Relaxed structures: Ti2Ag

Films of Ti2Ag with (001) faces were cut to different thicknesses. Each has the bulk's composition, and bare surfaces. The in-plane lattice was held at the bulk's, and all atoms relaxed.

Ti2Ag (I4/mmm), relaxed in LDA (our DFT code):
{"group": "I4/mmm", "cell": {"a": 2.852, "c": 11.811}, "sites": [["Ag", "2a", 0, 0, 0], ["Ti", "4e", 0, 0, 0.3285]]}

The (001) surface of Ti2Ag (I4/mmm), 6.0 Å film, relaxed in LDA (our DFT code):
3
Lattice="2.8522 0 0 0 2.8522 0 0 0 17.0898" pbc="T T F"
Ti 0 0 6.603
Ag 1.426 1.426 8.545
Ti 0 0 10.487

The (001) surface of Ti2Ag (I4/mmm), 11.9 Å film, relaxed in LDA (our DFT code):
6
Lattice="2.8522 0 0 0 2.8522 0 0 0 23.0459" pbc="T T F"
Ti 0 0 6.624
Ag 1.426 1.426 8.582
Ti 0 0 10.598
Ti 1.426 1.426 12.448
Ag 0 0 14.464
Ti 1.426 1.426 16.422

The (001) surface of Ti2Ag (I4/mmm), 11.9 Å film, relaxed in PBE (VASP):
6
Lattice="2.9322 0 0 0 2.9322 0 0 0 23.0459" pbc="T T F"
Ti 0 0 6.495
Ag 1.466 1.466 8.512
Ti 0 0 10.588
Ti 1.466 1.466 12.458
Ag 0 0 14.534
Ti 1.466 1.466 16.551

The (001) surface of Ti2Ag (I4/mmm), 17.9 Å film, relaxed in LDA (our DFT code):
9
Lattice="2.8522 0 0 0 2.8522 0 0 0 29.002" pbc="T T F"
Ti 0 0 6.649
Ag 1.426 1.426 8.602
Ti 0 0 10.622
Ti 1.426 1.426 12.474
Ag 0 0 14.501
Ti 1.426 1.426 16.528
Ti 0 0 18.38
Ag 1.426 1.426 20.4
Ti 0 0 22.353

The (001) surface of Ti2Ag (I4/mmm), 17.9 Å film, relaxed in PBE (VASP):
9
Lattice="2.9322 0 0 0 2.9322 0 0 0 29.002" pbc="T T F"
Ti 0 0 6.45
Ag 1.466 1.466 8.463
Ti 0 0 10.54
Ti 1.466 1.466 12.411
Ag 0 0 14.501
Ti 1.466 1.466 16.591
Ti 0 0 18.462
Ag 1.466 1.466 20.539
Ti 0 0 22.552
